Trigonal Sr2CoB6O12 from first principles

The starting structure is that of Ba2MnB6O12 (R-3), with Mn replaced by Co, and Ba replaced by Sr.

Method
VASP relaxed the atoms and the lattice in PBE+U, with PBE PAW potentials (B, O, Co, Sr_sv), a 520 eV cutoff, Gaussian smearing of 0.05 eV, U = 3.32 eV on Co d and 4×4×4 k-points along the computed cell's own vectors. r2SCAN was run once at that geometry, with no U, from the same starting spins. The spins are collinear and spin–orbit coupling is left out, so no moment has an orbital part. An atom's moment is the part within a sphere round it, so the atoms' moments needn't add up to the cell's. In a test, such moments on V to Ni lay typically 0.2 to 0.4 μB from measured ordered moments.

Computing times, on virtual CPUs of a shared Intel Xeon server
Method | k-points | Work | Runs | Total CPU time
PBE+U (VASP) | 4×4×4 | 1 cell of 21 atoms, relaxed | 2 | 20 min
r2SCAN (VASP) | 4×4×4 | 1 cell of 21 atoms, fixed geometry | 1 | 27 min
A total includes any relaxation, mostly from another method's geometry, and further runs for band edges, spin states, other properties or references, whose cells and meshes can differ.

The PBE+U formation energy is against the pure elements, each relaxed by the same method but with no U on Co. It includes the fitted corrections of Wang et al. (2021) that the Materials Project uses: −0.687 eV for each O and −1.638 eV for each Co. In a test on known compounds, such values lay typically 0.05 eV per atom from measured enthalpies, and over 0.18 in one case of ten. It doesn't show whether the crystal is stable against other compounds.

Structure
The crystal is trigonal, R-3 (No. 148, hexagonal axes), with a = 6.961 Å, c = 16.721 Å. These and the sites are of the conventional cell, and the computed one has 21 atoms.

Element | Site | Position | Spin moment in PBE+U (μB) | Spin moment in r2SCAN (μB)
B | 18f | 0.1581, 0.4403, 0.0793 | 0.00 | 0.00
O | 18f | 0.2452, 0.0122, 0.0830 | 0.02 | 0.03
O | 18f | 0.1701, 0.2191, 0.4122 | 0.00 | 0.00
Co | 3a | 0, 0, 0 | 2.76 | 2.73
Sr | 6c | 0, 0, 0.2025 | 0.00 | 0.00

Results
Net spin moment of the 21-atom cell: PBE+U gives 3.00 μB, r2SCAN gives 3.00 μB
Formation energy: PBE+U gives −2.864 eV/atom
Volume: PBE+U gives 11.14 Å³ per atom

In PBE+U the state given has parallel spins, and a gap at the computed k-points. Its spins started with sizes of 4 μB on Co. The crystal was relaxed from a start with parallel spins. No other order was tried, so the true one is left open. The relaxation kept the symmetry of the atoms and their starting spins. Any distortions of under 0.02 Å were then averaged out.